CsInSe3 (P21/c)

CsInSe3 was modelled from CsInTe3 (P21/c; itself made from CsGaS3 by substitution) by replacing Te by Se.

Method
The geometry is from PBEsol (VASP, 450 eV cutoff) under symmetry constraints. Single-point runs followed with the hybrid HSE06@PBE (GPAW) and r2SCAN+D3(BJ) (VASP).

Computing times, on virtual CPUs of a shared server
Method | k-points | One run
PBEsol (VASP) | 3×2×3 | not given
r2SCAN+D3(BJ) (VASP) | 3×2×3 | not given
HSE06@PBE (GPAW) | 2×1×2 | 1.8 min on 6 CPUs
One run is the wall time to compute the 20-atom cell from scratch, at fixed geometry with those k-points, plus any analysis of its bands, orbitals and charges, which differs between methods.

The HSE06@PBE k-mesh misses a band edge, which was reached by a step of 0.35 eV along the PBEsol bands. In PBEsol, the conduction edge lies off the points of symmetry and was only roughly located, which at times puts the electron mass 10% or more off. In PBEsol, the valence edge lies off the points of symmetry and was only roughly located, which at times puts the hole mass 10% or more off.

Properties
Property | PBEsol | HSE06@PBE | r2SCAN+D3(BJ)
Band gap (eV) | 1.32 | 2.31 | 1.79
Formation energy (eV/atom) | −0.704 | n/a | n/a
Volume per atom (Å³) | 34.62 | n/a | n/a
Harmonic-mean electron mass (m_e) | 0.433 | n/a | 0.497
Harmonic-mean hole mass (m_e) | 1.24 | n/a | 1.28

In PBEsol the gap is nearly direct; the valence edge is mainly Se p. The machine-learned potential PET-OMat-S+D3(BJ) has no result, as it relaxes the crystal to another structure.

Structure
Monoclinic, P21/c (No. 14), with a = 7.966 Å, b = 11.837 Å, c = 7.356 Å, β = 93.4°
In 4e (0.148, 0.2791, 0.125)
Se 4e (0.033, 0.6596, 0.161), 4e (0.414, 0.1710, 0.033), 4e (0.257, 0.4507, 0.322)
Cs 4e (0.718, 0.4260, 0.220)